Relaxed structures: MoP

In strained MoP, one P atom in 18 was replaced by Se or Sb. All runs used one cell of 36 atoms, in which the atoms and the lattice normal to the strained plane relaxed.

MoP (P-6m2), under +2% of biaxial strain in the (0001) plane, relaxed in PBE (VASP):
{"group": "P-6m2", "cell": {"a": 3.308, "c": 3.156}, "sites": [["Mo", "1b", 0, 0, 0.5], ["P", "1c", "1/3", "2/3", 0]]}

Se substituting for P in MoP (P-6m2), under +2% of biaxial strain in the (0001) plane, 1 in 18, relaxed in PBE (VASP):
{"group": "R3m", "cell": {"a": 9.924, "c": 19.007}, "sites": [["Mo", "9b", 0.1044, 0.5522, 0.0565], ["Mo", "9b", 0.1047, 0.5524, 0.8878], ["Mo", "9b", 0.1106, 0.5553, 0.7223], ["Mo", "9b", 0.1107, 0.5554, 0.5558], ["Mo", "9b", 0.1107, 0.2214, 0.7224], ["Mo", "9b", 0.111, 0.2219, 0.5553], ["P", "3a", 0, 0, 0.1391], ["P", "3a", 0, 0, 0.471], ["P", "3a", 0, 0, 0.6385], ["P", "3a", 0, 0, 0.8065], ["P", "3a", 0, 0, 0.9726], ["P", "18c", 0.0002, 0.3357, 0.3056], ["P", "18c", 0.0003, 0.3325, 0.8056], ["Se", "3a", 0, 0, 0.3055]]}

Sb substituting for P in MoP (P-6m2), under +2% of biaxial strain in the (0001) plane, 1 in 18, relaxed in PBE (VASP):
{"group": "R3m", "cell": {"a": 9.924, "c": 19.131}, "sites": [["Mo", "9b", 0.0943, 0.5472, 0.0579], ["Mo", "9b", 0.0955, 0.5477, 0.8861], ["Mo", "9b", 0.1103, 0.5552, 0.7223], ["Mo", "9b", 0.1103, 0.2206, 0.7225], ["Mo", "9b", 0.1105, 0.5552, 0.5561], ["Mo", "9b", 0.111, 0.222, 0.5551], ["P", "3a", 0, 0, 0.1404], ["P", "3a", 0, 0, 0.4686], ["P", "3a", 0, 0, 0.6376], ["P", "3a", 0, 0, 0.8076], ["P", "3a", 0, 0, 0.9734], ["P", "18c", 0.0011, 0.3373, 0.3056], ["P", "18c", 0.0014, 0.3314, 0.8056], ["Sb", "3a", 0, 0, 0.3056]]}
